Relaxed structures: TiTaMo6

A uniaxial stress strained TiTaMo6 along [100]. Positive strain is tensile. The atoms and the rest of the lattice relaxed, so that the only stress is the imposed one.

TiTaMo6 (P4/mmm), +1% uniaxial strain along [100], relaxed in PBE (VASP):
{"group": "Pmmm", "cell": {"a": 4.471, "b": 4.538, "c": 6.345}, "sites": [["Mo", "1f", 0.5, 0.5, 0], ["Mo", "1h", 0.5, 0.5, 0.5], ["Mo", "2r", 0, 0.5, 0.2516], ["Mo", "2s", 0.5, 0, 0.2519], ["Ta", "1a", 0, 0, 0], ["Ti", "1c", 0, 0, 0.5]]}

TiTaMo6 (P4/mmm), +2% uniaxial strain along [100], relaxed in PBE (VASP):
{"group": "Pmmm", "cell": {"a": 4.449, "b": 4.583, "c": 6.336}, "sites": [["Mo", "1f", 0.5, 0.5, 0], ["Mo", "1h", 0.5, 0.5, 0.5], ["Mo", "2r", 0, 0.5, 0.2514], ["Mo", "2s", 0.5, 0, 0.252], ["Ta", "1a", 0, 0, 0], ["Ti", "1c", 0, 0, 0.5]]}

TiTaMo6 (P4/mmm), +3% uniaxial strain along [100], relaxed in PBE (VASP):
{"group": "Pmmm", "cell": {"a": 4.428, "b": 4.628, "c": 6.327}, "sites": [["Mo", "1f", 0.5, 0.5, 0], ["Mo", "1h", 0.5, 0.5, 0.5], ["Mo", "2r", 0, 0.5, 0.2513], ["Mo", "2s", 0.5, 0, 0.2521], ["Ta", "1a", 0, 0, 0], ["Ti", "1c", 0, 0, 0.5]]}

TiTaMo6 (P4/mmm), +3% uniaxial strain along [100], other dimensions held, relaxed in PBE (VASP):
{"group": "Pmmm", "cell": {"a": 4.493, "b": 4.628, "c": 6.355}, "sites": [["Mo", "1f", 0.5, 0.5, 0], ["Mo", "1h", 0.5, 0.5, 0.5], ["Mo", "2r", 0, 0.5, 0.2511], ["Mo", "2s", 0.5, 0, 0.2516], ["Ta", "1a", 0, 0, 0], ["Ti", "1c", 0, 0, 0.5]]}
